Crystal record: Hf4O3N2 (C2/m)

Hf4O3N2 was derived from Ti4O5 (I4/m) by replacing Ti by Hf, then replacing 40% of the O by N in an ordered pattern.

VASP relaxed the cell in r2SCAN, with PBE PAW potentials (N, O, Hf_pv), a 520 eV cutoff, Gaussian smearing of 0.1 eV. A copy was also relaxed with the machine-learned potential MACE-MPA-0.

Computing times, on virtual CPUs of a shared AMD EPYC server
Method | k-points | One run
r2SCAN (VASP) | 9×9×9 | 3.8 min on 8 CPUs
MACE-MPA-0 | n/a | under 1 s on 1 CPU
One run is the wall time to compute the 9-atom cell from scratch, at fixed geometry with those k-points, plus any analysis of its bands, orbitals and charges, which differs between methods.

The density of states is a broadened average over interpolated bands, and can be 20% or more from the value at the Fermi level itself.

The crystal is monoclinic (C2/m). Its primitive cell in fractional coordinates:
a, b, c = 5.404, 5.404, 5.473 Å; α, β, γ = 100.45°, 98.26°, 132.13°
O 0 0 0
O 0.4112 0.1884 0.5997
O 0.5888 0.8116 0.4003
N 0.1925 0.598 0.7905
N 0.8075 0.402 0.2095
Hf 0.1059 0.3023 0.4082
Hf 0.8941 0.6977 0.5918
Hf 0.7192 0.1071 0.8263
Hf 0.2808 0.8929 0.1737

At 0 K, MACE-MPA-0 finds no imaginary vibration in a supercell of 72 atoms. Its r2SCAN energy of mixing from Hf4O5 and Hf4N5 in the I4/m structure is −119 meV/atom.

Formation energy (eV/atom): r2SCAN gives −2.586, MACE-MPA-0 gives −2.388
Volume per atom (Å³): r2SCAN gives 12.06, MACE-MPA-0 gives 12.62
Bulk modulus (GPa): MACE-MPA-0 gives 116
Density of states within 0.4 eV of E_F (states/eV per atom): r2SCAN gives 0.22

It has no band gap in r2SCAN, and the states at the Fermi level are mainly Hf d.